Relaxed structures: CoPt

Films of CoPt with (001) faces were cut to different thicknesses. Each has the bulk's composition, and bare surfaces. Indices refer to the conventional cell of the ordered crystal (P2/m). On the cubic axes of the simpler crystal in which Co and Pt aren't told apart, (001) is of the type {111}. The in-plane lattice was held at the bulk's, and all atoms relaxed.

CoPt (P2/m), spin-polarized, relaxed in PBEsol (VASP):
{"group": "P2/m", "cell": {"a": 4.525, "b": 2.66, "c": 6.454, "beta": 90.75}, "sites": [["Co", "1d", 0.5, 0, 0], ["Co", "2n", 0.3261, 0.5, 0.6752], ["Pt", "1b", 0, 0.5, 0], ["Pt", "2m", 0.1921, 0, 0.3415]]}

The (001) surface of CoPt (P2/m), 6.5 Å film, spin-polarized, relaxed in PBEsol (VASP):
6
Lattice="4.5256 0 0 0 2.6606 0 0 0 17.4076" pbc="T T F"
Pt 3.602 0 6.517
Co 1.419 1.33 6.666
Co 2.172 0 8.704
Pt 4.435 1.33 8.704
Co 2.925 1.33 10.741
Pt 0.742 0 10.891

The (001) surface of CoPt (P2/m), 12.9 Å film, spin-polarized, relaxed in PBEsol (VASP):
12
Lattice="4.5256 0 0 0 2.6606 0 0 0 23.8603" pbc="T T F"
Pt 3.588 0 6.506
Co 1.402 1.33 6.686
Co 2.143 0 8.679
Pt 4.395 1.33 8.709
Co 2.913 1.33 10.828
Pt 0.733 0 10.892
Pt 3.521 0 12.968
Co 1.341 1.33 13.032
Co 2.111 0 15.181
Pt 4.384 1.33 15.151
Co 2.852 1.33 17.174
Pt 0.666 0 17.354

The (001) surface of CoPt (P2/m), 19.4 Å film, spin-polarized, relaxed in PBEsol (VASP):
18
Lattice="4.5256 0 0 0 2.6606 0 0 0 30.313" pbc="T T F"
Pt 3.588 0 6.503
Co 1.401 1.33 6.678
Co 2.144 0 8.674
Pt 4.398 1.33 8.706
Co 2.909 1.33 10.815
Pt 0.732 0 10.894
Pt 3.504 0 12.954
Co 1.319 1.33 13.053
Co 2.082 0 15.156
Pt 4.344 1.33 15.156
Co 2.844 1.33 17.26
Pt 0.659 0 17.359
Pt 3.431 0 19.419
Co 1.254 1.33 19.498
Co 2.019 0 21.639
Pt 4.291 1.33 21.607
Co 2.762 1.33 23.635
Pt 0.575 0 23.81
